Hf3Ti4CN6 (R3m)

The starting structure is that of TiN (Fm-3m), with 1/7 of the N replaced by C and 3/7 of the Ti replaced by Hf in one ordered arrangement.

Structure relaxed by r2SCAN in our DFT code. Relaxed separately: the machine-learned potential PET-OMAD-S, the hybrid HSE03 (our DFT code) and the hybrid HSE06 (our DFT code).

Computing times, on virtual CPUs of a shared AMD EPYC server
Method | k-points | One run
r2SCAN (our DFT code) | 12×12×12 | 1.9 min on 6 CPUs
TM (VASP) | 12×12×12 | not given
r2SCAN+D3(BJ) (our DFT code) | 12×12×12 | 2.5 min on 2 CPUs
HSE03 (our DFT code) | 11×11×11 | 2.5 min on 16 CPUs
HSE06 (our DFT code) | 11×11×11 | 2.7 min on 16 CPUs
PET-OMAD-S | n/a | under 1 s on 1 CPU
One run is the wall time to compute the 14-atom cell from scratch, at fixed geometry with those k-points, plus any analysis of its bands, orbitals and charges, which differs between methods.

The formation energy's elemental references include diamond-cubic C. HSE03 tends to make a metal's bands too wide and its moments too large, so a GGA is often nearer to measurement. HSE06 tends to make a metal's bands too wide and its moments too large, so a GGA is often nearer to measurement. HSE03 is the screened hybrid HSE with about the range that was first printed for it, which is shorter than HSE06's. The density of states is a broadened average over interpolated bands, and can be 20% or more from the value at the Fermi level itself.

Method | Formation energy (eV/atom) | Bulk modulus (GPa) | Density of states within 0.4 eV of E_F (states/eV per atom)
r2SCAN | −1.789 | n/a | 0.35
PET-OMAD-S | −1.807 | 254 | n/a
HSE03 | n/a | n/a | 0.30
HSE06 | −1.674 | n/a | 0.28

At 0 K, PET-OMAD-S finds no imaginary vibration in a supercell of 56 atoms.

The crystal is trigonal (R3m). Its primitive cell in POSCAR format:
Hf3Ti4CN6
1.0
-3.1126 0 0
1.5563 -2.6956 0
1.5563 0.8985 17.6126
C N Ti Hf
1 6 4 3
Direct
0.8527 0.9264 0.7791
0.2896 0.6448 0.9344
0.4251 0.2125 0.6376
0.9944 0.4972 0.4916
0.5696 0.7848 0.3543
0.1463 0.0732 0.2195
0.7218 0.3609 0.0826
0.1413 0.5707 0.712
0.2805 0.1402 0.4207
0.8582 0.4291 0.2873
0.4348 0.7174 0.1522
0.0065 0.0033 0.0098
0.5691 0.2845 0.8536
0.7102 0.8551 0.5652